Computed properties of TaTi3V6W2 (R-3m)

This crystal was derived from Ta2V3W (R-3m) by replacing 75% of the Ta by Ti in an ordered pattern, then rearranging the Ti and Ta atoms into a pattern of space group R-3m.

How was it computed?
r2SCAN: meta-GGA DFT (our DFT code), gave the structure
HSE06: hybrid DFT (our DFT code), at the r2SCAN geometry
PBEsol: plane-wave DFT (our DFT code), relaxed for itself

Computing times, on virtual CPUs of a shared AMD EPYC server
Method | k-points | One run
r2SCAN (our DFT code) | 7×7×7 | 3.4 min on 2 CPUs
r2SCAN (VASP) | 7×7×7 | not given
PBEsol (our DFT code) | 7×7×7 | 2.5 min on 2 CPUs
HSE06 (our DFT code) | 7×7×7 | 3.1 min on 16 CPUs
One run is the wall time to compute the 24-atom cell from scratch, at fixed geometry with those k-points, plus any analysis of its bands, orbitals and charges, which differs between methods.

HSE06 tends to make a metal's bands too wide and its moments too large, so a GGA is often nearer to measurement. The density of states is a broadened average over interpolated bands, and can be 20% or more from the value at the Fermi level itself. The k-mesh alone can make changes of about 3% in the density of states, so its trend here is hardly resolved.

What does the calculation predict?
Property | Method and value
Formation energy (eV/atom) | r2SCAN gives −0.003, PBEsol gives −0.006
Volume per atom (Å³) | r2SCAN gives 15.33, PBEsol gives 15.01
Bulk modulus (GPa) | PBEsol gives 191
Density of states within 0.4 eV of E_F (states/eV per atom) | r2SCAN gives 1.52, HSE06 gives 1.28, PBEsol gives 1.51
Shear modulus (GPa) | PBEsol gives 43
Debye temperature from elasticity (K) | PBEsol gives 296

It has no band gap in r2SCAN, and the states at the Fermi level are mainly V d and Ti d. It has none in HSE06 either.

What is known of its stability?
At 0 K, PBEsol finds no imaginary vibration at the zone centre.

Where are the atoms?
data_TaTi3V6W2
_symmetry_space_group_name_H-M 'R-3m'
_symmetry_Int_Tables_number 166
_cell_length_a 5.072
_cell_length_b 5.072
_cell_length_c 49.562
_cell_angle_alpha 90
_cell_angle_beta 90
_cell_angle_gamma 120
loop_
_atom_site_label
_atom_site_fract_x
_atom_site_fract_y
_atom_site_fract_z
V1 0.5001 0.0001 0.1251
V2 0.333 0.1665 0.0416
Ti1 0 0 0.1562
Ti2 0 0 0.3438
Ti3 0 0 0.0937
Ta1 0 0 0.4061
W1 0 0 0.25
W2 0 0 0.5
W3 0 0 0